Relaxed structures: LiNbO3

Films of LiNbO3 with (001) faces were cut to different thicknesses. Each has the bulk's composition, and bare surfaces. Indices refer to the conventional cell of the ordered crystal (C2/c). The in-plane lattice was held at the bulk's, and all atoms relaxed.

LiNbO3 (C2/c), relaxed in r2SCAN:
{"group": "C2/c", "cell": {"a": 5.593, "b": 8.766, "c": 9.817, "beta": 93.41}, "sites": [["Li", "4e", 0, 0.249, 0.25], ["Li", "4e", 0, 0.369, 0.75], ["Nb", "8f", 0.2493, 0.4268, 0.4866], ["O", "8f", 0.0615, 0.4545, 0.1172], ["O", "8f", 0.0791, 0.0789, 0.1005], ["O", "8f", 0.1942, 0.2506, 0.6245]]}

The (001) surface of LiNbO3 (C2/c), 4.9 Å film, relaxed in r2SCAN:
10
Lattice="5.1991 -0.0053 0 -2.1833 4.7184 0 0 0 17.6957" pbc="T T F"
O 2.885 0.273 7.236
O 3.217 3.382 7.236
Nb 1.463 3.411 7.543
O 0.452 1.83 8.26
Li 3.533 1.23 8.848
Li -1.384 4.376 8.848
O 1.697 3.776 9.436
Nb 0.685 2.194 10.153
O 1.447 0.614 10.459
O 4.13 2.218 10.459

The (001) surface of LiNbO3 (C2/c), 9.8 Å film, relaxed in r2SCAN:
20
Lattice="5.1991 -0.0053 0 -2.1833 4.7184 0 0 0 22.5965" pbc="T T F"
O 1.083 3.166 5.73
Nb 1.924 4.371 6.672
O 3.203 3.484 7.568
O 2.903 0.315 7.839
Li 2.766 1.996 8.753
Li -0.528 3.926 8.842
O 4.111 2.319 10.076
O 1.556 2.925 10.091
O 0.891 0.183 10.304
Nb 0.373 1.772 11.171
Nb 2.949 3.419 11.426
O 4.615 0.291 12.293
O 1.766 2.266 12.506
O -0.789 2.873 12.52
Li 3.85 1.266 13.754
Li 0.556 3.196 13.844
O 2.602 0.159 14.758
O 0.119 1.708 15.028
Nb 1.398 0.821 15.925
O 2.239 2.026 16.866

The (001) surface of LiNbO3 (C2/c), 14.7 Å film, relaxed in r2SCAN:
30
Lattice="5.1991 -0.0053 0 -2.1833 4.7184 0 0 0 27.4974" pbc="T T F"
O 1.111 3.15 5.729
Nb 1.949 4.354 6.673
O 3.225 3.466 7.573
O 2.923 0.298 7.835
Li 2.776 1.979 8.751
Li -0.49 3.891 8.845
O 4.119 2.282 10.077
O 1.553 2.925 10.095
O 0.902 0.149 10.293
Nb 0.394 1.736 11.156
Nb 2.975 3.392 11.431
O 4.577 0.247 12.279
O 1.853 2.136 12.451
O -0.706 2.889 12.515
Li 3.672 1.478 13.749
Li 0.792 3.32 13.749
O 2.74 0.143 14.982
O 2.312 2.853 15.046
O -0.031 1.177 15.218
Nb 1.642 1.309 16.066
Nb 2.064 4.346 16.342
O -1.481 4.555 17.204
O 3.129 0.735 17.421
O 1.47 2.795 17.403
Li 2.841 2.081 18.746
Li -0.263 4.246 18.653
O -0.769 2.657 19.662
O 1.679 1.051 19.924
Nb 0.338 1.836 20.825
O 1.08 3.102 21.769

The (001) surface of LiNbO3 (C2/c), 19.6 Å film, relaxed in r2SCAN:
40
Lattice="5.1991 -0.0053 0 -2.1833 4.7184 0 0 0 32.3982" pbc="T T F"
O 1.06 3.181 5.729
Nb 1.899 4.385 6.672
O 3.174 3.496 7.573
O 2.873 0.329 7.835
Li 2.727 2.01 8.752
Li -0.541 3.921 8.844
O 4.073 2.312 10.076
O 1.507 2.954 10.096
O 0.855 0.178 10.293
Nb 0.346 1.765 11.156
Nb 2.928 3.422 11.431
O 4.53 0.276 12.278
O 1.806 2.165 12.453
O -0.754 2.917 12.516
Li 3.603 1.514 13.751
Li 0.751 3.332 13.752
O 2.702 0.148 14.98
O 2.3 2.851 15.052
O -0.069 1.174 15.213
Nb 1.598 1.31 16.067
Nb 2.03 4.361 16.332
O -1.502 4.502 17.186
O 1.328 2.819 17.347
O 3.109 0.804 17.419
Li 2.877 2.338 18.646
Li 0.025 4.156 18.647
O -0.817 2.759 19.882
O 1.822 3.505 19.945
O 1.282 0.675 20.12
Nb 0.7 2.248 20.967
Nb 3.282 3.905 21.242
O -0.242 0.779 22.105
O 2.122 2.716 22.302
O -0.444 3.358 22.322
Li 4.169 1.749 23.555
Li 0.901 3.661 23.646
O 2.938 0.623 24.563
O 0.454 2.174 24.826
Nb 1.729 1.285 25.726
O 2.568 2.489 26.669
